Relaxed structures: NbS2

The amount of P in NbS2 was varied, by putting it in place of one S atom in cells of 54, 24 and 6 atoms. In each cell the atoms and the lattice relaxed.

NbS2 (P63/mmc), relaxed in r2SCAN+rVV10 (VASP):
{"group": "P6_3/mmc", "cell": {"a": 3.35, "c": 12.046}, "sites": [["Nb", "2b", 0, 0, 0.25], ["S", "4f", "1/3", "2/3", 0.1204]]}

NbS2 (P63/mmc), relaxed in rev-vdW-DF2 (CP2K):
{"group": "P6_3/mmc", "cell": {"a": 3.339, "c": 11.86}, "sites": [["Nb", "2b", 0, 0, 0.25], ["S", "4f", "1/3", "2/3", 0.1172]]}

P substituting for S in NbS2 (P63/mmc), 2.78% P, relaxed in r2SCAN+D3(BJ) (our DFT code):
{"group": "P3m1", "cell": {"a": 10.057, "c": 11.905}, "sites": [["Nb", "3d", 0.2186, 0.4372, 0.7503], ["Nb", "3d", 0.2226, 0.1113, 0.7502], ["Nb", "3d", 0.223, 0.4459, 0.2492], ["Nb", "3d", 0.2543, 0.1271, 0.2491], ["Nb", "3d", 0.5597, 0.1193, 0.7501], ["Nb", "3d", 0.5597, 0.1194, 0.2498], ["P", "1a", 0, 0, 0.1596], ["S", "1a", 0, 0, 0.3483], ["S", "1b", "1/3", "2/3", 0.1188], ["S", "1b", "1/3", "2/3", 0.3792], ["S", "1c", "2/3", "1/3", 0.1157], ["S", "1c", "2/3", "1/3", 0.3842], ["S", "3d", 0.1098, 0.2196, 0.8818], ["S", "3d", 0.11, 0.22, 0.6188], ["S", "3d", 0.1111, 0.5556, 0.8772], ["S", "3d", 0.1114, 0.5557, 0.6232], ["S", "3d", 0.4423, 0.2211, 0.6193], ["S", "3d", 0.4423, 0.2212, 0.8809], ["S", "6e", 0.0014, 0.3386, 0.1178], ["S", "6e", 0.0029, 0.339, 0.3812]]}

P substituting for S in NbS2 (P63/mmc), 2.78% P, relaxed in rVV10 (our DFT code):
{"group": "P3m1", "cell": {"a": 10.181, "c": 11.977}, "sites": [["Nb", "3d", 0.2193, 0.4386, 0.7501], ["Nb", "3d", 0.2227, 0.4453, 0.2493], ["Nb", "3d", 0.2235, 0.1117, 0.7501], ["Nb", "3d", 0.2536, 0.1268, 0.2491], ["Nb", "3d", 0.5588, 0.1176, 0.75], ["Nb", "3d", 0.5596, 0.1192, 0.2499], ["P", "1a", 0, 0, 0.158], ["S", "1a", 0, 0, 0.3502], ["S", "1b", "1/3", "2/3", 0.1181], ["S", "1b", "1/3", "2/3", 0.3803], ["S", "1c", "2/3", "1/3", 0.1148], ["S", "1c", "2/3", "1/3", 0.3852], ["S", "3d", 0.1098, 0.2196, 0.8825], ["S", "3d", 0.11, 0.22, 0.618], ["S", "3d", 0.1112, 0.5556, 0.8785], ["S", "3d", 0.1115, 0.5557, 0.6216], ["S", "3d", 0.4429, 0.2214, 0.6182], ["S", "3d", 0.4429, 0.2215, 0.8818], ["S", "6e", 0.0013, 0.3383, 0.1168], ["S", "6e", 0.0026, 0.3385, 0.3824]]}

P substituting for S in NbS2 (P63/mmc), 2.78% P, relaxed in HSE06+D3(BJ) (our DFT code):
{"group": "P3m1", "cell": {"a": 9.89, "c": 11.429}, "sites": [["Nb", "3d", 0.2175, 0.4349, 0.7506], ["Nb", "3d", 0.2177, 0.1088, 0.7504], ["Nb", "3d", 0.224, 0.448, 0.2494], ["Nb", "3d", 0.2546, 0.1273, 0.2488], ["Nb", "3d", 0.5598, 0.1195, 0.2497], ["Nb", "3d", 0.5608, 0.1216, 0.7502], ["P", "1a", 0, 0, 0.152], ["S", "1a", 0, 0, 0.3503], ["S", "1b", "1/3", "2/3", 0.1127], ["S", "1b", "1/3", "2/3", 0.3858], ["S", "1c", "2/3", "1/3", 0.1106], ["S", "1c", "2/3", "1/3", 0.3892], ["S", "3d", 0.1099, 0.2198, 0.8892], ["S", "3d", 0.1103, 0.2206, 0.6123], ["S", "3d", 0.1115, 0.5558, 0.8815], ["S", "3d", 0.112, 0.556, 0.6194], ["S", "3d", 0.44, 0.22, 0.6148], ["S", "3d", 0.4401, 0.2201, 0.8857], ["S", "6e", 0.0019, 0.3389, 0.1127], ["S", "6e", 0.0031, 0.339, 0.3863]]}

P substituting for S in NbS2 (P63/mmc), 6.25% P, relaxed in r2SCAN+D3(BJ) (our DFT code):
{"group": "P3m1", "cell": {"a": 6.757, "c": 11.761}, "sites": [["Nb", "1b", "1/3", "2/3", 0.2485], ["Nb", "1b", "1/3", "2/3", 0.7508], ["Nb", "3d", 0.3446, 0.1723, 0.7503], ["Nb", "3d", 0.3683, 0.1842, 0.2487], ["P", "1a", 0, 0, 0.1528], ["S", "1a", 0, 0, 0.3531], ["S", "1c", "2/3", "1/3", 0.6159], ["S", "1c", "2/3", "1/3", 0.8844], ["S", "3d", 0.0025, 0.5012, 0.1144], ["S", "3d", 0.0056, 0.5028, 0.3834], ["S", "3d", 0.1648, 0.3295, 0.88], ["S", "3d", 0.1656, 0.3311, 0.6214]]}

P substituting for S in NbS2 (P63/mmc), 6.25% P, relaxed in rVV10 (our DFT code):
{"group": "P3m1", "cell": {"a": 6.837, "c": 11.836}, "sites": [["Nb", "1b", "1/3", "2/3", 0.2487], ["Nb", "1b", "1/3", "2/3", 0.7506], ["Nb", "3d", 0.3414, 0.1707, 0.7501], ["Nb", "3d", 0.3667, 0.1834, 0.2488], ["P", "1a", 0, 0, 0.15], ["S", "1a", 0, 0, 0.3568], ["S", "1c", "2/3", "1/3", 0.6158], ["S", "1c", "2/3", "1/3", 0.8841], ["S", "3d", 0.0022, 0.5011, 0.1136], ["S", "3d", 0.0052, 0.5026, 0.3844], ["S", "3d", 0.1649, 0.3298, 0.8813], ["S", "3d", 0.1658, 0.3316, 0.6198]]}

P substituting for S in NbS2 (P63/mmc), 6.25% P, relaxed in HSE06+D3(BJ) (our DFT code):
{"group": "P3m1", "cell": {"a": 6.64, "c": 11.254}, "sites": [["Nb", "1b", "1/3", "2/3", 0.2485], ["Nb", "1b", "1/3", "2/3", 0.7519], ["Nb", "3d", 0.3471, 0.1735, 0.7507], ["Nb", "3d", 0.3658, 0.1829, 0.2483], ["P", "1a", 0, 0, 0.142], ["S", "1a", 0, 0, 0.3591], ["S", "1c", "2/3", "1/3", 0.6097], ["S", "1c", "2/3", "1/3", 0.891], ["S", "3d", 0.0028, 0.5014, 0.1089], ["S", "3d", 0.006, 0.503, 0.3884], ["S", "3d", 0.1636, 0.3273, 0.8859], ["S", "3d", 0.1656, 0.3312, 0.617]]}

P substituting for S in NbS2 (P63/mmc), 25% P, relaxed in r2SCAN+D3(BJ) (our DFT code):
6
Lattice="3.4109 0 0 -1.7055 2.954 0 0 0 11.254" pbc="T T T"
P 0.867 1.455 1.06
Nb -0.838 2.439 2.537
S 0.867 1.455 4.024
S 0.867 1.455 7.184
Nb 2.573 0.47 8.681
S 0.867 1.455 10.183

P substituting for S in NbS2 (P63/mmc), 25% P, relaxed in rVV10 (our DFT code):
6
Lattice="3.4636 0 0 -1.7318 2.9996 0 0 0 11.3532" pbc="T T T"
P 0.881 1.477 1.086
Nb -0.851 2.477 2.574
S 0.881 1.477 4.08
S 0.881 1.477 7.225
Nb 2.613 0.477 8.74
S 0.881 1.477 10.26

P substituting for S in NbS2 (P63/mmc), 25% P, relaxed in LDA (VASP):
6
Lattice="3.36 0 0 -1.68 2.9098 0 0 0 11.0978" pbc="T T T"
P 0.854 1.433 1.052
Nb -0.826 2.403 2.538
S 0.854 1.433 4.028
S 0.854 1.433 7.033
Nb 2.534 0.463 8.531
S 0.854 1.433 10.021

P substituting for S in NbS2 (P63/mmc), 25% P, relaxed in r2SCAN+rVV10 (VASP):
6
Lattice="3.4309 0 0 -1.7154 2.9712 0 0 0 11.3243" pbc="T T T"
P 0.872 1.463 1.06
Nb -0.843 2.454 2.543
S 0.872 1.463 4.039
S 0.872 1.463 7.238
Nb 2.588 0.473 8.744
S 0.872 1.463 10.255

P substituting for S in NbS2 (P63/mmc), 25% P, relaxed in HSE06+D3(BJ) (our DFT code):
6
Lattice="3.3443 0 0 -1.6721 2.8962 0 0 0 11.0219" pbc="T T T"
P 0.85 1.426 1.037
Nb -0.822 2.392 2.523
S 0.85 1.426 4.015
S 0.85 1.426 6.971
Nb 2.523 0.461 8.467
S 0.85 1.426 9.962

P substituting for S in NbS2 (P63/mmc), 25% P, relaxed in rev-vdW-DF2 (CP2K):
6
Lattice="3.4216 0 0 -1.7108 2.9632 0 0 0 11.3526" pbc="T T T"
P 0.87 1.459 1.078
Nb -0.841 2.447 2.573
S 0.87 1.459 4.089
S 0.87 1.459 7.221
Nb 2.581 0.471 8.743
S 0.87 1.459 10.261
